Relaxed structures: Al2NP

Films of Al2NP with (100) faces were cut to different thicknesses. Each has the bulk's composition, and bare surfaces. Indices refer to the conventional cell of the ordered crystal (P-4m2). The in-plane lattice was held at the bulk's, and all atoms relaxed.

Al2NP (P-4m2), relaxed in r2SCAN (VASP):
{"group": "P-4m2", "cell": {"a": 3.526, "c": 9.433}, "sites": [["Al", "1a", 0, 0, 0], ["Al", "1d", 0, 0, 0.5], ["Al", "2f", 0.5, 0.5, 0.1882], ["N", "2g", 0, 0.5, 0.0893], ["P", "2g", 0, 0.5, 0.6556]]}

The (100) surface of Al2NP (P-4m2), 5.3 Å film, relaxed in r2SCAN (VASP):
12
Lattice="3.5262 0 0 0 9.4333 0 0 0 16.553" pbc="T T F"
P 0 6.135 6.16
N 0 1.036 6.685
Al 1.763 1.702 6.721
Al 1.763 7.346 6.828
Al 0 0.022 8.276
P 1.763 3.481 8.276
Al 0 4.978 8.276
N 1.763 8.555 8.276
Al 1.763 7.346 9.725
Al 1.763 1.702 9.832
N 0 1.036 9.868
P 0 6.135 10.393

The (100) surface of Al2NP (P-4m2), 5.3 Å film, relaxed in PBE (Quantum ESPRESSO):
12
Lattice="3.5541 0 0 0 9.4895 0 0 0 16.553" pbc="T T F"
P 0 6.162 6.13
N 0 1.042 6.667
Al 1.777 1.714 6.716
Al 1.777 7.381 6.82
Al 0 0.027 8.276
P 1.777 3.514 8.276
Al 0 5.023 8.276
N 1.777 8.608 8.276
Al 1.777 7.381 9.733
Al 1.777 1.714 9.837
N 0 1.042 9.886
P 0 6.162 10.423

The (100) surface of Al2NP (P-4m2), 8.9 Å film, relaxed in r2SCAN (VASP):
20
Lattice="3.5262 0 0 0 9.4333 0 0 0 20.1059" pbc="T T F"
P 0 6.3 6.133
Al 1.763 1.501 6.744
N 0 0.877 6.776
Al 1.763 7.376 7.029
Al 0 4.86 7.988
P 1.763 3.387 8.077
Al 0 0.032 8.444
N 1.763 8.572 8.472
N 0 1.069 10.053
Al 1.763 2.056 10.053
P 0 6.037 10.053
Al 1.763 7.518 10.053
N 1.763 8.572 11.634
Al 0 0.032 11.662
P 1.763 3.387 12.029
Al 0 4.86 12.118
Al 1.763 7.376 13.077
N 0 0.877 13.33
Al 1.763 1.501 13.362
P 0 6.3 13.973

The (100) surface of Al2NP (P-4m2), 8.9 Å film, relaxed in PBE (Quantum ESPRESSO):
20
Lattice="3.5541 0 0 0 9.4895 0 0 0 20.1059" pbc="T T F"
P 0 6.331 6.088
N 0 0.882 6.748
Al 1.777 1.511 6.726
Al 1.777 7.408 7.012
Al 0 4.895 7.97
P 1.777 3.414 8.064
Al 0 0.034 8.433
N 1.777 8.624 8.459
N 0 1.081 10.053
Al 1.777 2.073 10.053
P 0 6.071 10.053
Al 1.777 7.561 10.053
N 1.777 8.624 11.647
Al 0 0.034 11.673
P 1.777 3.414 12.042
Al 0 4.895 12.136
Al 1.777 7.408 13.094
N 0 0.882 13.358
Al 1.777 1.511 13.38
P 0 6.331 14.018

The (100) surface of Al2NP (P-4m2), 12.4 Å film, relaxed in r2SCAN (VASP):
28
Lattice="3.5262 0 0 0 9.4333 0 0 0 23.6589" pbc="T T F"
P 0 6.335 6.152
N 0 0.82 6.834
Al 1.763 1.441 6.775
Al 1.763 7.35 7.13
Al 0 4.844 7.954
P 1.763 3.36 8.051
Al 0 9.407 8.502
N 1.763 8.562 8.567
Al 1.763 1.954 9.996
P 0 6.112 9.983
N 0 1.008 10.112
Al 1.763 7.58 10.218
Al 0 0.136 11.829
P 1.763 3.327 11.829
Al 0 4.753 11.829
N 1.763 8.611 11.829
Al 1.763 7.58 13.441
N 0 1.008 13.547
Al 1.763 1.954 13.663
P 0 6.112 13.676
N 1.763 8.562 15.092
Al 0 9.407 15.157
P 1.763 3.36 15.608
Al 0 4.844 15.705
Al 1.763 7.35 16.529
N 0 0.82 16.825
Al 1.763 1.441 16.884
P 0 6.335 17.507

The (100) surface of Al2NP (P-4m2), 12.4 Å film, relaxed in PBE (Quantum ESPRESSO):
28
Lattice="3.5541 0 0 0 9.4895 0 0 0 23.6589" pbc="T T F"
P 0 6.367 6.092
Al 1.777 1.448 6.743
N 0 0.823 6.794
Al 1.777 7.379 7.102
Al 0 4.877 7.918
P 1.777 3.386 8.021
N 1.777 8.613 8.542
Al 0 9.464 8.478
Al 1.777 1.971 9.979
P 0 6.147 9.964
N 0 1.019 10.1
Al 1.777 7.623 10.208
Al 0 0.14 11.829
P 1.777 3.351 11.829
Al 0 4.785 11.829
N 1.777 8.663 11.829
Al 1.777 7.623 13.451
N 0 1.019 13.559
Al 1.777 1.971 13.679
P 0 6.147 13.695
N 1.777 8.613 15.117
Al 0 9.464 15.181
P 1.777 3.386 15.637
Al 0 4.877 15.741
Al 1.777 7.379 16.557
N 0 0.823 16.865
Al 1.777 1.448 16.915
P 0 6.367 17.567

The (100) surface of Al2NP (P-4m2), 16.0 Å film, relaxed in r2SCAN (VASP):
36
Lattice="3.5262 0 0 0 9.4333 0 0 0 27.2119" pbc="T T F"
P 0 6.34 6.167
Al 1.763 1.412 6.797
N 0 0.79 6.866
Al 1.763 7.337 7.169
Al 0 4.83 7.949
P 1.763 3.344 8.051
Al 0 9.384 8.537
N 1.763 8.545 8.612
Al 1.763 1.939 10.004
P 0 6.101 9.982
N 0 0.991 10.144
Al 1.763 7.566 10.275
P 1.763 3.312 11.832
Al 0 4.753 11.824
Al 0 0.096 11.856
N 1.763 8.618 11.891
N 0 0.926 13.606
Al 1.763 1.846 13.606
P 0 6.216 13.606
Al 1.763 7.688 13.606
N 1.763 8.618 15.321
Al 0 0.096 15.356
P 1.763 3.312 15.38
Al 0 4.753 15.388
Al 1.763 7.566 16.937
N 0 0.991 17.068
Al 1.763 1.939 17.208
P 0 6.101 17.23
N 1.763 8.545 18.6
Al 0 9.384 18.675
P 1.763 3.344 19.161
Al 0 4.83 19.263
Al 1.763 7.337 20.043
N 0 0.79 20.346
Al 1.763 1.412 20.415
P 0 6.34 21.045

The (100) surface of Al2NP (P-4m2), 16.0 Å film, relaxed in PBE (Quantum ESPRESSO):
36
Lattice="3.5541 0 0 0 9.4895 0 0 0 27.2119" pbc="T T F"
P 0 6.374 6.099
N 0 0.792 6.818
Al 1.777 1.417 6.758
Al 1.777 7.365 7.135
Al 0 4.861 7.902
P 1.777 3.368 8.012
Al 0 9.44 8.506
N 1.777 8.595 8.581
P 0 6.136 9.95
Al 1.777 1.955 9.977
N 0 1.003 10.124
Al 1.777 7.607 10.256
Al 0 0.099 11.845
P 1.777 3.337 11.819
Al 0 4.784 11.81
N 1.777 8.67 11.881
N 0 0.937 13.606
Al 1.777 1.863 13.606
P 0 6.253 13.606
Al 1.777 7.732 13.606
N 1.777 8.67 15.331
Al 0 0.099 15.367
P 1.777 3.337 15.393
Al 0 4.784 15.402
Al 1.777 7.607 16.956
N 0 1.003 17.088
Al 1.777 1.955 17.235
P 0 6.136 17.262
N 1.777 8.595 18.631
Al 0 9.44 18.706
P 1.777 3.368 19.2
Al 0 4.861 19.31
Al 1.777 7.365 20.077
N 0 0.792 20.394
Al 1.777 1.417 20.454
P 0 6.374 21.113
